Computed properties of RuNi2Sn (Fm-3m)

RuNi2Sn was modelled from RuCo2Ge (Fm-3m; itself made from Co2FeSi by substitution) by replacing Co by Ni, then replacing Ge by Sn.

The geometry is from PBE (GPAW, 600 eV cutoff) under symmetry constraints. Single-point runs followed with LAK (VASP). Values from the machine-learned potential MACE-MPA-0 follow a separate relaxation.

Computing times, on virtual CPUs of a shared server
Method | k-points | One run
PBE (GPAW) | 11×11×11 | 96 s on 2 CPUs
LAK (VASP) | 11×11×11 | not given
MACE-MPA-0 | n/a | under 1 s on 1 CPU
One run is the wall time to compute the 4-atom cell from scratch, at fixed geometry with those k-points, plus any analysis of its bands, orbitals and charges, which differs between methods.

A machine-learned potential finds that this structure, once disturbed, distorts and gains at least 52 meV per atom. The density of states is a broadened average over interpolated bands, and can be 20% or more from the value at the Fermi level itself. The properties listed below are for a state with no moment on Ni. The Fermi velocity is from interpolated bands, which at times puts it 10 to 20% too low.

Cubic, Fm-3m (No. 225), with a = 6.050 Å
Ni 8c (1/4, 1/4, 1/4)
Sn 4b (0, 0, 1/2)
Ru 4a (0, 0, 0)

At 0 K, MACE-MPA-0 finds it unstable against strain. In PBE it is unstable against its elements.

Method | Formation energy (eV/atom) | Volume per atom (Å³) | Density of states at E_F (states/eV per atom) | Mean Fermi velocity (10⁵ m/s)
PBE | 0.092 | 13.84 | 1.31 | 1.5
MACE-MPA-0 | 0.091 | 13.90 | n/a | n/a
LAK | n/a | n/a | 1.02 | 1.7

It has no band gap in PBE, and the states at the Fermi level are mainly Ru d and Ni d.